Relaxed structures: Sc3BPb

Shear strain was applied to Sc3BPb between [110] and [001]. The strain is the decrease of the right angle between them, in hundredths of a radian. Only the atoms relaxed in the strained cells.

Sc3BPb (Pm-3m), relaxed in r2SCAN (our DFT code):
{"group": "Pm-3m", "cell": {"a": 4.671}, "sites": [["B", "1b", 0.5, 0.5, 0.5], ["Pb", "1a", 0, 0, 0], ["Sc", "3c", 0, 0.5, 0.5]]}

Sc3BPb (Pm-3m), relaxed in rSCAN (VASP):
{"group": "Pm-3m", "cell": {"a": 4.677}, "sites": [["B", "1b", 0.5, 0.5, 0.5], ["Pb", "1a", 0, 0, 0], ["Sc", "3c", 0, 0.5, 0.5]]}

Sc3BPb (Pm-3m), +1.5% shear strain between [110] and [001], relaxed in r2SCAN (our DFT code):
{"group": "C2/m", "cell": {"a": 6.606, "b": 6.606, "c": 4.671, "beta": 90.86}, "sites": [["B", "2d", 0, 0.5, 0.5], ["Pb", "2a", 0, 0, 0], ["Sc", "2b", 0, 0.5, 0], ["Sc", "4f", 0.25, 0.25, 0.5]]}

Sc3BPb (Pm-3m), +1.5% shear strain between [110] and [001], relaxed in PBE (VASP):
{"group": "C2/m", "cell": {"a": 6.627, "b": 6.627, "c": 4.686, "beta": 90.86}, "sites": [["B", "2d", 0, 0.5, 0.5], ["Pb", "2a", 0, 0, 0], ["Sc", "2b", 0, 0.5, 0], ["Sc", "4f", 0.25, 0.25, 0.5]]}

Sc3BPb (Pm-3m), +1.5% shear strain between [110] and [001], relaxed in rSCAN (VASP):
{"group": "C2/m", "cell": {"a": 6.614, "b": 6.614, "c": 4.677, "beta": 90.86}, "sites": [["B", "2d", 0, 0.5, 0.5], ["Pb", "2a", 0, 0, 0], ["Sc", "2b", 0, 0.5, 0], ["Sc", "4f", 0.25, 0.25, 0.5]]}

Sc3BPb (Pm-3m), +1.5% shear strain between [110] and [001], relaxed in LDA (CP2K):
{"group": "C2/m", "cell": {"a": 6.463, "b": 6.463, "c": 4.57, "beta": 90.86}, "sites": [["B", "2d", 0, 0.5, 0.5], ["Pb", "2a", 0, 0, 0], ["Sc", "2b", 0, 0.5, 0], ["Sc", "4f", 0.25, 0.25, 0.5]]}

Sc3BPb (Pm-3m), +3% shear strain between [110] and [001], relaxed in r2SCAN (our DFT code):
{"group": "C2/m", "cell": {"a": 6.607, "b": 6.606, "c": 4.672, "beta": 91.72}, "sites": [["B", "2d", 0, 0.5, 0.5], ["Pb", "2a", 0, 0, 0], ["Sc", "2b", 0, 0.5, 0], ["Sc", "4f", 0.25, 0.25, 0.5]]}

Sc3BPb (Pm-3m), +3% shear strain between [110] and [001], relaxed in PBE (VASP):
{"group": "C2/m", "cell": {"a": 6.628, "b": 6.627, "c": 4.687, "beta": 91.72}, "sites": [["B", "2d", 0, 0.5, 0.5], ["Pb", "2a", 0, 0, 0], ["Sc", "2b", 0, 0.5, 0], ["Sc", "4f", 0.25, 0.25, 0.5]]}

Sc3BPb (Pm-3m), +3% shear strain between [110] and [001], relaxed in rSCAN (VASP):
{"group": "C2/m", "cell": {"a": 6.615, "b": 6.614, "c": 4.677, "beta": 91.72}, "sites": [["B", "2d", 0, 0.5, 0.5], ["Pb", "2a", 0, 0, 0], ["Sc", "2b", 0, 0.5, 0], ["Sc", "4f", 0.25, 0.25, 0.5]]}

Sc3BPb (Pm-3m), +3% shear strain between [110] and [001], relaxed in LDA (CP2K):
{"group": "C2/m", "cell": {"a": 6.464, "b": 6.463, "c": 4.57, "beta": 91.72}, "sites": [["B", "2d", 0, 0.5, 0.5], ["Pb", "2a", 0, 0, 0], ["Sc", "2b", 0, 0.5, 0], ["Sc", "4f", 0.25, 0.25, 0.5]]}

Sc3BPb (Pm-3m), +4.5% shear strain between [110] and [001], relaxed in r2SCAN (our DFT code):
{"group": "C2/m", "cell": {"a": 6.608, "b": 6.606, "c": 4.672, "beta": 92.58}, "sites": [["B", "2d", 0, 0.5, 0.5], ["Pb", "2a", 0, 0, 0], ["Sc", "2b", 0, 0.5, 0], ["Sc", "4f", 0.25, 0.25, 0.5]]}

Sc3BPb (Pm-3m), +4.5% shear strain between [110] and [001], relaxed in PBE (VASP):
{"group": "C2/m", "cell": {"a": 6.629, "b": 6.627, "c": 4.687, "beta": 92.58}, "sites": [["B", "2d", 0, 0.5, 0.5], ["Pb", "2a", 0, 0, 0], ["Sc", "2b", 0, 0.5, 0], ["Sc", "4f", 0.25, 0.25, 0.5]]}

Sc3BPb (Pm-3m), +4.5% shear strain between [110] and [001], relaxed in rSCAN (VASP):
{"group": "C2/m", "cell": {"a": 6.616, "b": 6.614, "c": 4.678, "beta": 92.58}, "sites": [["B", "2d", 0, 0.5, 0.5], ["Pb", "2a", 0, 0, 0], ["Sc", "2b", 0, 0.5, 0], ["Sc", "4f", 0.25, 0.25, 0.5]]}

Sc3BPb (Pm-3m), +4.5% shear strain between [110] and [001], relaxed in LDA (CP2K):
{"group": "C2/m", "cell": {"a": 6.464, "b": 6.463, "c": 4.571, "beta": 92.58}, "sites": [["B", "2d", 0, 0.5, 0.5], ["Pb", "2a", 0, 0, 0], ["Sc", "2b", 0, 0.5, 0], ["Sc", "4f", 0.25, 0.25, 0.5]]}
